Relaxed structures: InGaAl4Sb6

One point defect at a time was put into InGaAl4Sb6: Ga-on-Sb antisite (site 4 of 6); In-on-Sb antisite (site 6 of 6). The perfect cell has 48 atoms. Its lattice was held, and the atoms relaxed.

InGaAl4Sb6 (Pm), relaxed in r2SCAN:
{"group": "Pm", "cell": {"a": 7.635, "b": 4.407, "c": 10.785, "beta": 90.02}, "sites": [["Al", "1a", 0.003, 0, 0.9946], ["Al", "1a", 0.6635, 0, 0.6716], ["Al", "1b", 0.1689, 0.5, 0.665], ["Al", "1b", 0.4977, 0.5, 0.0006], ["Ga", "1a", 0.3336, 0, 0.3334], ["In", "1b", 0.833, 0.5, 0.3346], ["Sb", "1a", 0.0132, 0, 0.2417], ["Sb", "1a", 0.3334, 0, 0.5814], ["Sb", "1a", 0.6653, 0, 0.9208], ["Sb", "1b", 0.1688, 0.5, 0.9129], ["Sb", "1b", 0.4876, 0.5, 0.2481], ["Sb", "1b", 0.8322, 0.5, 0.5953]]}

InGaAl4Sb6 (Pm), relaxed in PBEsol:
{"group": "Pm", "cell": {"a": 7.604, "b": 4.393, "c": 10.741, "beta": 90.01}, "sites": [["Al", "1a", 0.3369, 0, 0.6716], ["Al", "1a", 0.997, 0, 0.9945], ["Al", "1b", 0.5023, 0.5, 0.0007], ["Al", "1b", 0.8312, 0.5, 0.6648], ["Ga", "1a", 0.666, 0, 0.3335], ["In", "1b", 0.1668, 0.5, 0.3345], ["Sb", "1a", 0.3348, 0, 0.9209], ["Sb", "1a", 0.6668, 0, 0.5813], ["Sb", "1a", 0.9866, 0, 0.2419], ["Sb", "1b", 0.1681, 0.5, 0.5951], ["Sb", "1b", 0.5123, 0.5, 0.2484], ["Sb", "1b", 0.8312, 0.5, 0.9129]]}

A neutral Ga-on-Sb antisite (site 4 of 6) in InGaAl4Sb6 (Pm), 48-atom cell, relaxed in r2SCAN:
48
Lattice="-7.6352 8.8146 0.0013 -7.6352 -8.8146 0.0013 -7.637 0 10.786" pbc="T T T"
Al -11.42 -2.199 0.006
Al -3.784 -2.209 0.005
Al -3.807 2.204 0.002
Al -7.649 -4.407 0.062
Al -15.284 0 0.064
Al -7.71 0.113 0.124
Al -11.304 2.204 0.138
Al -7.71 4.295 0.124
Sb -5.086 -0.009 0.837
Sb -5.086 4.416 0.837
Sb -8.919 -6.611 0.937
Sb -5.065 -4.415 0.859
Sb -8.902 -2.191 0.929
Sb -12.7 0.008 0.86
Ga -8.846 2.204 0.896
Sb -8.902 6.599 0.929
Al -12.712 -4.413 3.524
Al -12.715 -0.015 3.548
Al -5.077 0.006 3.523
Al -9.02 2.204 3.456
Al -12.715 4.422 3.548
Al -8.931 -6.611 3.616
Al -8.944 -2.204 3.603
Al -8.944 6.612 3.603
Sb -6.414 2.204 4.296
Sb -14.009 -2.215 4.362
Sb -6.374 -2.193 4.361
Sb -13.996 2.204 4.365
Sb -10.195 -4.412 4.52
Sb -17.83 0.005 4.522
Sb -10.191 0.008 4.502
Sb -10.191 4.4 4.502
In -13.975 -6.611 7.143
Ga -10.168 -4.421 7.198
In -13.987 -2.202 7.17
Ga -17.803 0.014 7.199
Ga -10.187 0.001 7.182
In -14.015 2.204 7.178
Ga -10.187 4.406 7.182
In -13.987 6.61 7.17
Sb -18.986 -2.197 8.119
Sb -11.351 -2.21 8.118
Sb -11.364 2.204 8.111
Sb -15.363 -4.415 8.177
Sb -15.365 -0.009 8.219
Sb -7.728 0.008 8.175
Sb -18.965 2.204 8.19
Sb -15.365 4.417 8.219

A neutral Ga-on-Sb antisite (site 4 of 6) in InGaAl4Sb6 (Pm), 48-atom cell, relaxed in PBEsol:
48
Lattice="-7.6041 8.7861 -0.0005 -7.6041 -8.7861 -0.0005 -7.6034 0 10.74" pbc="T T T"
Al -11.37 -2.188 0.004
Al -3.766 -2.205 0.005
Al -3.794 2.197 0.001
Al -7.617 -4.395 0.06
Al -15.221 0.002 0.06
Al -7.678 0.111 0.129
Al -11.244 2.197 0.149
Al -7.678 4.282 0.129
Sb -5.064 -0.013 0.827
Sb -5.064 4.406 0.827
Sb -8.884 -6.59 0.931
Sb -5.044 -4.405 0.851
Sb -8.861 -2.185 0.922
Sb -12.648 0.012 0.85
Ga -8.802 2.197 0.886
Sb -8.861 6.578 0.922
Al -8.991 2.197 3.429
Al -12.66 -4.401 3.504
Al -12.662 -0.017 3.53
Al -5.056 0.008 3.505
Al -12.662 4.41 3.53
Al -8.896 -6.59 3.601
Al -8.912 -2.199 3.587
Al -8.912 6.592 3.587
Sb -13.953 -2.209 4.341
Sb -6.349 -2.184 4.342
Sb -13.936 2.197 4.347
Sb -6.397 2.197 4.271
Sb -10.155 -4.399 4.503
Sb -17.759 0.006 4.503
Sb -10.148 0.009 4.483
Sb -10.148 4.384 4.483
In -13.911 -6.59 7.103
In -13.926 -2.196 7.136
Ga -10.146 0 7.149
In -13.96 2.197 7.148
Ga -10.146 4.393 7.149
In -13.926 6.589 7.136
Ga -10.126 -4.412 7.168
Ga -17.73 0.019 7.167
Sb -15.298 -4.404 8.135
Sb -18.905 -2.188 8.08
Sb -11.301 -2.205 8.081
Sb -7.693 0.011 8.136
Sb -11.318 2.197 8.073
Sb -15.298 -0.013 8.187
Sb -18.888 2.197 8.164
Sb -15.298 4.406 8.187

A neutral In-on-Sb antisite (site 6 of 6) in InGaAl4Sb6 (Pm), 48-atom cell, relaxed in r2SCAN:
48
Lattice="-7.6352 8.8146 0.0013 -7.6352 -8.8146 0.0013 -7.637 0 10.786" pbc="T T T"
Al -7.671 -4.416 0.028
Al -0.036 0.009 0.026
Al -3.875 2.204 0.049
Al -7.662 -0.008 0.079
Al -7.662 4.416 0.079
Sb -5.094 -4.406 0.834
Sb -12.73 -0.002 0.836
Sb -8.939 -6.611 0.937
Sb -8.929 -2.22 0.926
Sb -5.096 -0.021 0.902
Sb -8.928 2.204 0.936
Sb -5.096 4.428 0.902
Sb -8.929 6.627 0.926
Al -12.688 -0.004 3.524
Al -12.688 4.412 3.524
Al -8.914 -6.611 3.629
Al -12.708 -4.393 3.58
Al -8.91 -2.217 3.593
Al -5.073 -0.014 3.579
Al -8.927 2.204 3.607
Al -8.91 6.625 3.593
Sb -13.989 -2.187 4.386
Sb -6.354 -2.221 4.385
Sb -13.96 2.204 4.38
Sb -6.356 2.204 4.37
Sb -10.172 -4.408 4.521
Sb -17.807 0.001 4.522
Sb -10.166 -0.022 4.471
Sb -10.166 4.43 4.471
Ga -10.249 0.04 7.138
Ga -10.249 4.367 7.138
In -14.013 -6.611 7.185
Ga -10.177 -4.42 7.192
In -13.97 -2.205 7.196
Ga -17.812 0.013 7.194
In -13.931 2.204 7.219
In -13.97 6.612 7.196
Sb -15.414 -4.397 8.146
Sb -18.962 -2.206 8.102
Sb -11.326 -2.201 8.101
Sb -7.779 -0.01 8.144
Sb -19 2.204 8.112
Sb -15.358 0.003 8.195
In -11.26 2.204 8.19
Sb -15.358 4.405 8.195
Al -19.078 -2.209 10.775
Al -11.443 -2.198 10.773
Al -19.078 2.204 10.784

A neutral In-on-Sb antisite (site 6 of 6) in InGaAl4Sb6 (Pm), 48-atom cell, relaxed in PBEsol:
48
Lattice="-7.6041 8.7861 -0.0005 -7.6041 -8.7861 -0.0005 -7.6034 0 10.74" pbc="T T T"
Al -7.643 -4.404 0.021
Al -0.039 0.01 0.021
Al -3.864 2.197 0.05
Al -7.632 -0.009 0.078
Al -7.632 4.402 0.078
Sb -5.077 -4.391 0.826
Sb -12.681 -0.002 0.825
Sb -8.907 -6.59 0.93
Sb -8.894 -2.214 0.919
Sb -5.077 -0.022 0.898
Sb -8.892 2.197 0.93
Sb -5.077 4.415 0.898
Sb -8.894 6.608 0.919
Al -12.636 -0.003 3.505
Al -12.636 4.396 3.505
Al -8.873 -6.59 3.614
Al -12.653 -4.377 3.567
Al -8.87 -2.212 3.577
Al -5.049 -0.016 3.567
Al -8.89 2.197 3.593
Al -8.87 6.605 3.577
Sb -13.929 -2.178 4.372
Sb -6.325 -2.215 4.372
Sb -10.123 -0.024 4.449
Sb -13.899 2.197 4.367
Sb -6.327 2.197 4.353
Sb -10.123 4.417 4.449
Sb -10.128 -4.394 4.501
Sb -17.732 0.001 4.501
Ga -10.213 0.045 7.102
Ga -10.213 4.348 7.102
In -13.956 -6.59 7.153
Ga -10.135 -4.407 7.16
In -13.909 -2.196 7.169
Ga -17.739 0.014 7.159
In -13.858 2.197 7.194
In -13.909 6.589 7.169
Sb -15.354 -4.381 8.1
Sb -18.877 -2.2 8.061
Sb -11.273 -2.193 8.062
Sb -7.75 -0.012 8.101
Sb -18.922 2.197 8.072
Sb -15.292 0.007 8.155
In -11.208 2.197 8.158
Sb -15.292 4.387 8.155
Al -18.999 -2.202 10.725
Al -11.395 -2.191 10.725
Al -19 2.197 10.736
